Relaxed structures: ScCoSn

The amount of Ni in ScCoSn was varied, by putting it in place of one Co atom in cells of 24 and 12 atoms. In each cell the atoms and the lattice relaxed.

ScCoSn (Fmmm), spin-polarized, relaxed in PBE (VASP):
{"group": "Fmmm", "cell": {"a": 5.49, "b": 8.63, "c": 9.128}, "sites": [["Co", "8f", 0.25, 0.25, 0.25], ["Sc", "8h", 0, 0.1821, 0.5], ["Sn", "8i", 0, 0, 0.167]]}

Ni substituting for Co in ScCoSn (Fmmm), 12.5% Ni, spin-polarized, relaxed in PBE (VASP):
{"group": "I222", "cell": {"a": 8.633, "b": 9.177, "c": 10.93}, "sites": [["Co", "2a", 0, 0, 0], ["Co", "2c", 0, 0, 0.5], ["Co", "2d", 0, 0.5, 0], ["Co", "4i", 0, 0, 0.2497], ["Co", "4j", 0, 0.5, 0.2539], ["Ni", "2b", 0, 0.5, 0.5], ["Sc", "8k", 0.0671, 0.2447, 0.3735], ["Sc", "8k", 0.0709, 0.2505, 0.8756], ["Sn", "8k", 0.2484, 0.0861, 0.1251], ["Sn", "8k", 0.2485, 0.4173, 0.1259]]}

Ni substituting for Co in ScCoSn (Fmmm), 25% Ni, spin-polarized, relaxed in PBE (VASP):
{"group": "C222", "cell": {"a": 8.633, "b": 9.235, "c": 5.438}, "sites": [["Co", "2b", 0, 0.5, 0], ["Co", "2c", 0, 0.5, 0.5], ["Co", "2d", 0, 0, 0.5], ["Ni", "2a", 0, 0, 0], ["Sc", "8l", 0.0701, 0.2553, 0.2518], ["Sn", "8l", 0.25, 0.414, 0.7481]]}
